Relaxed structures: HfAsI

Biaxial strain was applied to HfAsI in the (0001) plane. Positive strain is tensile. Indices refer to the conventional cell of the ordered crystal (P3m1). The atoms and the rest of the lattice relaxed, so that the only stress is the imposed one.

HfAsI (P3m1), -2% biaxial strain in the (0001) plane, relaxed in PBE+D3(BJ) (VASP):
{"group": "P3m1", "cell": {"a": 3.778, "c": 6.402}, "sites": [["As", "1a", 0, 0, 0.2512], ["Hf", "1c", "2/3", "1/3", 0.0344], ["I", "1b", "1/3", "2/3", 0.7144]]}

HfAsI (P3m1), -1% biaxial strain in the (0001) plane, relaxed in PBE+D3(BJ) (VASP):
{"group": "P3m1", "cell": {"a": 3.816, "c": 6.379}, "sites": [["As", "1a", 0, 0, 0.249], ["Hf", "1c", "2/3", "1/3", 0.0353], ["I", "1b", "1/3", "2/3", 0.7158]]}

HfAsI (P3m1), +1% biaxial strain in the (0001) plane, relaxed in PBE+D3(BJ) (VASP):
{"group": "P3m1", "cell": {"a": 3.893, "c": 6.332}, "sites": [["As", "1a", 0, 0, 0.2444], ["Hf", "1c", "2/3", "1/3", 0.037], ["I", "1b", "1/3", "2/3", 0.7186]]}

HfAsI (P3m1), +2% biaxial strain in the (0001) plane, relaxed in PBE+D3(BJ) (VASP):
{"group": "P3m1", "cell": {"a": 3.932, "c": 6.307}, "sites": [["As", "1a", 0, 0, 0.2421], ["Hf", "1c", "2/3", "1/3", 0.0379], ["I", "1b", "1/3", "2/3", 0.72]]}

HfAsI (P3m1), +2% biaxial strain in the (0001) plane, other dimensions held, relaxed in PBE+D3(BJ) (VASP):
{"group": "P3m1", "cell": {"a": 3.932, "c": 6.356}, "sites": [["As", "1a", 0, 0, 0.2406], ["Hf", "1c", "2/3", "1/3", 0.0379], ["I", "1b", "1/3", "2/3", 0.7216]]}
